Crystal record: Ni3AuSb8 (R-3)

The starting structure is a calculated one, made by putting other elements into a structure from the Materials Project or the Crystallography Open Database and relaxing it with the learned potential PET-OMat.

Method
Structure relaxed by r2SCAN in our DFT code. Also run on that structure: the hybrid HSE06 (our DFT code). Relaxed separately: PBEsol (our DFT code) and the machine-learned potential PET-OMat-S.

Computing times, on virtual CPUs of a shared AMD EPYC server
Method | k-points | One run
r2SCAN (our DFT code) | 5×5×5 | 72 s on 1 CPU
r2SCAN (VASP) | 5×5×5 | not given
PBEsol (our DFT code) | 5×5×5 | 52 s on 1 CPU
r2SCAN+rVV10 (our DFT code) | 5×5×5 | 50 s on 1 CPU
HSE06 (our DFT code) | 5×5×5 | 1.8 min on 8 CPUs
PET-OMat-S | n/a | under 1 s on 1 CPU
PBEsol+DMFT (w2dynamics) | 6×6×6 | not given
One run is the wall time to compute the 12-atom cell from scratch, at fixed geometry with those k-points, plus any analysis of its bands, orbitals and charges, which differs between methods. DMFT's k-points and times are for primitive cells, which can have fewer atoms, and one run covers its bands and all the iterations of its loop.

The properties listed below are for a state with no moment on Ni. HSE06 tends to make a metal's bands too wide and its moments too large, so a GGA is often nearer to measurement. The density of states is a broadened average over interpolated bands, and can be 20% or more from the value at the Fermi level itself.

Structure
{"space_group": "R-3 (No. 148, hexagonal axes)", "abc_angstrom": [9.036, 9.036, 11], "angles": [90, 90, 120], "sites": [["Ni", "9d", 0, 0.5, 0.5], ["Sb", "6c", 0, 0, 0.1314], ["Sb", "18f", 0.3262, 0.3994, 0.0369], ["Au", "3b", 0, 0, 0.5]]}

Properties
Property | r2SCAN | HSE06 | PBEsol | PET-OMat-S
Formation energy (eV/atom) | −0.138 | n/a | −0.191 | −0.148
Volume per atom (Å³) | 21.61 | n/a | 21.03 | 21.98
Bulk modulus (GPa) | n/a | n/a | 100 | 84
Density of states within 0.4 eV of E_F (states/eV per atom) | 0.35 | 0.29 | 0.37 | n/a
Shear modulus (GPa) | n/a | n/a | 45 | 44
Debye temperature from elasticity (K) | n/a | n/a | 271 | 269
Highest phonon at Γ (cm⁻¹) | n/a | n/a | 239 | 228

It has no band gap in r2SCAN, and the states at the Fermi level are mainly Sb p and Ni d. It has none in HSE06 either. Dynamical mean-field theory (PBEsol+DMFT in w2dynamics; U = 8.5 eV and J = 0.93 eV on Ni d; a static U of 2 eV on Sb p) describes the paramagnet at 600 K. Such results depend on U and J, and some true Mott insulators stay metals. The paramagnet is a Fermi liquid. It has a mass enhancement of 1.1 and no large unscreened d moment.

Stability
At 0 K, PBEsol finds no imaginary vibration at the zone centre.